Relaxed structures: BaN6

In BaN6, every Ba atom was replaced by Ca or Sr. Each began in the structure of BaN6, and the atoms and the lattice relaxed within its symmetry.

BaN6 (P21/m), relaxed in PBEsol (VASP):
{"group": "P2_1/m", "cell": {"a": 5.42, "b": 4.331, "c": 9.533, "beta": 99.32}, "sites": [["Ba", "2e", 0.1711, 0.75, 0.2167], ["N", "2e", 0.1364, 0.75, 0.9044], ["N", "2e", 0.2221, 0.25, 0.4163], ["N", "2e", 0.2569, 0.25, 0.5422], ["N", "2e", 0.292, 0.25, 0.668], ["N", "2e", 0.3508, 0.75, 0.8918], ["N", "2e", 0.4362, 0.25, 0.1185]]}

BaN6 (P21/m), relaxed in vdW-DF3-opt2 (Quantum ESPRESSO):
{"group": "P2_1/m", "cell": {"a": 5.449, "b": 4.344, "c": 9.604, "beta": 99.49}, "sites": [["Ba", "2e", 0.1706, 0.75, 0.2169], ["N", "2e", 0.1375, 0.75, 0.9044], ["N", "2e", 0.2251, 0.25, 0.4189], ["N", "2e", 0.259, 0.25, 0.5444], ["N", "2e", 0.2933, 0.25, 0.6697], ["N", "2e", 0.3521, 0.75, 0.8936], ["N", "2e", 0.4347, 0.25, 0.1145]]}

BaN6 (P21/m), relaxed in PBEsol+D3 (SIESTA):
{"group": "P2_1/m", "cell": {"a": 5.398, "b": 4.363, "c": 9.523, "beta": 99.97}, "sites": [["Ba", "2e", 0.1721, 0.75, 0.2171], ["N", "2e", 0.1307, 0.75, 0.9065], ["N", "2e", 0.2272, 0.25, 0.4123], ["N", "2e", 0.2577, 0.25, 0.5414], ["N", "2e", 0.2898, 0.25, 0.6705], ["N", "2e", 0.3509, 0.75, 0.8936], ["N", "2e", 0.4304, 0.25, 0.1162]]}

CaN6 (P21/m), relaxed in PBEsol (VASP):
{"group": "P2_1/m", "cell": {"a": 5.196, "b": 3.615, "c": 9.652, "beta": 97.96}, "sites": [["Ca", "2e", 0.18, 0.75, 0.2324], ["N", "2e", 0.1132, 0.75, 0.8819], ["N", "2e", 0.2479, 0.25, 0.6528], ["N", "2e", 0.2496, 0.25, 0.5314], ["N", "2e", 0.2555, 0.25, 0.4087], ["N", "2e", 0.3382, 0.75, 0.8754], ["N", "2e", 0.4372, 0.25, 0.1299]]}

CaN6 (P21/m), relaxed in vdW-DF3-opt2 (Quantum ESPRESSO):
{"group": "P2_1/m", "cell": {"a": 5.339, "b": 3.62, "c": 9.338, "beta": 99.94}, "sites": [["Ca", "2e", 0.178, 0.75, 0.222], ["N", "2e", 0.1184, 0.75, 0.8962], ["N", "2e", 0.2009, 0.25, 0.6434], ["N", "2e", 0.2378, 0.25, 0.5232], ["N", "2e", 0.2825, 0.25, 0.4021], ["N", "2e", 0.3352, 0.75, 0.8819], ["N", "2e", 0.4491, 0.25, 0.1295]]}

CaN6 (P21/m), relaxed in r2SCAN (VASP):
{"group": "P2_1/m", "cell": {"a": 5.3, "b": 3.651, "c": 9.49, "beta": 99.29}, "sites": [["Ca", "2e", 0.1787, 0.75, 0.2259], ["N", "2e", 0.1184, 0.75, 0.8911], ["N", "2e", 0.2147, 0.25, 0.6447], ["N", "2e", 0.2416, 0.25, 0.525], ["N", "2e", 0.2759, 0.25, 0.4044], ["N", "2e", 0.3366, 0.75, 0.8796], ["N", "2e", 0.4458, 0.25, 0.1293]]}

CaN6 (P21/m), relaxed in PBEsol+D3 (SIESTA):
{"group": "P2_1/m", "cell": {"a": 5.321, "b": 3.646, "c": 9.273, "beta": 100.23}, "sites": [["Ca", "2e", 0.1757, 0.75, 0.2206], ["N", "2e", 0.1154, 0.75, 0.9001], ["N", "2e", 0.2009, 0.25, 0.6477], ["N", "2e", 0.2356, 0.25, 0.5238], ["N", "2e", 0.2803, 0.25, 0.3994], ["N", "2e", 0.3363, 0.75, 0.8833], ["N", "2e", 0.444, 0.25, 0.1297]]}

SrN6 (P21/m), relaxed in vdW-DF3-opt2 (Quantum ESPRESSO):
{"group": "P2_1/m", "cell": {"a": 5.295, "b": 4.003, "c": 9.4, "beta": 98.98}, "sites": [["N", "2e", 0.127, 0.75, 0.9033], ["N", "2e", 0.2286, 0.25, 0.413], ["N", "2e", 0.2561, 0.25, 0.5411], ["N", "2e", 0.2847, 0.25, 0.6684], ["N", "2e", 0.3467, 0.75, 0.8902], ["N", "2e", 0.4351, 0.25, 0.1203], ["Sr", "2e", 0.1734, 0.75, 0.218]]}

SrN6 (P21/m), relaxed in PBEsol+D3 (SIESTA):
{"group": "P2_1/m", "cell": {"a": 5.272, "b": 4.04, "c": 9.358, "beta": 99.48}, "sites": [["N", "2e", 0.122, 0.75, 0.9061], ["N", "2e", 0.2301, 0.25, 0.4078], ["N", "2e", 0.2547, 0.25, 0.539], ["N", "2e", 0.2818, 0.25, 0.6696], ["N", "2e", 0.3462, 0.75, 0.8908], ["N", "2e", 0.4312, 0.25, 0.1213], ["Sr", "2e", 0.1733, 0.75, 0.2179]]}

SrN6 (P21/m), held on the lattice of BaN6, relaxed in PBEsol (VASP):
{"group": "P2_1/m", "cell": {"a": 5.42, "b": 4.331, "c": 9.533, "beta": 99.33}, "sites": [["N", "2e", 0.1354, 0.75, 0.9039], ["N", "2e", 0.2261, 0.25, 0.4082], ["N", "2e", 0.2452, 0.25, 0.5342], ["N", "2e", 0.2663, 0.25, 0.6597], ["N", "2e", 0.348, 0.75, 0.8863], ["N", "2e", 0.4414, 0.25, 0.1297], ["Sr", "2e", 0.1694, 0.75, 0.2166]]}

SrN6 (P21/m), held on the lattice of BaN6, relaxed in vdW-DF3-opt2 (Quantum ESPRESSO):
{"group": "P2_1/m", "cell": {"a": 5.449, "b": 4.344, "c": 9.6, "beta": 99.39}, "sites": [["N", "2e", 0.1343, 0.75, 0.9033], ["N", "2e", 0.2279, 0.25, 0.41], ["N", "2e", 0.2491, 0.25, 0.5357], ["N", "2e", 0.272, 0.25, 0.6608], ["N", "2e", 0.3473, 0.75, 0.8873], ["N", "2e", 0.4418, 0.25, 0.1269], ["Sr", "2e", 0.1716, 0.75, 0.217]]}

SrN6 (P21/m), held on the lattice of BaN6, relaxed in r2SCAN (VASP):
{"group": "P2_1/m", "cell": {"a": 5.454, "b": 4.379, "c": 9.624, "beta": 99.4}, "sites": [["N", "2e", 0.1361, 0.75, 0.9027], ["N", "2e", 0.2273, 0.25, 0.4101], ["N", "2e", 0.2483, 0.25, 0.5346], ["N", "2e", 0.2711, 0.25, 0.6587], ["N", "2e", 0.3475, 0.75, 0.8866], ["N", "2e", 0.4431, 0.25, 0.1276], ["Sr", "2e", 0.1725, 0.75, 0.2178]]}

SrN6 (P21/m), held on the lattice of BaN6, relaxed in PBEsol+D3 (SIESTA):
{"group": "P2_1/m", "cell": {"a": 5.397, "b": 4.363, "c": 9.527, "beta": 100.23}, "sites": [["N", "2e", 0.1295, 0.75, 0.9069], ["N", "2e", 0.2278, 0.25, 0.4035], ["N", "2e", 0.2472, 0.25, 0.5326], ["N", "2e", 0.2699, 0.25, 0.6615], ["N", "2e", 0.3478, 0.75, 0.8888], ["N", "2e", 0.4363, 0.25, 0.1272], ["Sr", "2e", 0.1717, 0.75, 0.217]]}
